Relaxed structures: SiSn

The crystal structure of SiSn was changed from R-3m to CsCl type, rocksalt or zinc blende. The composition was held, and the atoms and the lattice relaxed within each structure's symmetry.

SiSn (R-3m), relaxed in vdW-DF-cx (VASP):
{"group": "R-3m", "cell": {"a": 4.185, "c": 21.346}, "sites": [["Si", "6c", 0, 0, 0.3185], ["Sn", "6c", 0, 0, 0.1965]]}

SiSn (R-3m), relaxed in optB88-vdW (CP2K):
{"group": "R-3m", "cell": {"a": 4.273, "c": 21.427}, "sites": [["Si", "6c", 0, 0, 0.3182], ["Sn", "6c", 0, 0, 0.1953]]}

SiSn (Pm-3m), unstable to distortion according to a learned potential, relaxed in vdW-DF-cx (VASP):
{"group": "Pm-3m", "cell": {"a": 3.467}, "sites": [["Si", "1b", 0.5, 0.5, 0.5], ["Sn", "1a", 0, 0, 0]]}

SiSn (Pm-3m), unstable to distortion according to a learned potential, relaxed in optB88-vdW (CP2K):
{"group": "Pm-3m", "cell": {"a": 3.585}, "sites": [["Si", "1b", 0.5, 0.5, 0.5], ["Sn", "1a", 0, 0, 0]]}

SiSn (Fm-3m), relaxed in vdW-DF-cx (VASP):
{"group": "Fm-3m", "cell": {"a": 5.612}, "sites": [["Si", "4b", 0, 0, 0.5], ["Sn", "4a", 0, 0, 0]]}

SiSn (Fm-3m), relaxed in optB88-vdW (CP2K):
{"group": "Fm-3m", "cell": {"a": 5.751}, "sites": [["Si", "4b", 0, 0, 0.5], ["Sn", "4a", 0, 0, 0]]}

SiSn (F-43m), relaxed in vdW-DF-cx (VASP):
{"group": "F-43m", "cell": {"a": 6.029}, "sites": [["Si", "4a", 0, 0, 0], ["Sn", "4d", 0.25, 0.25, 0.75]]}
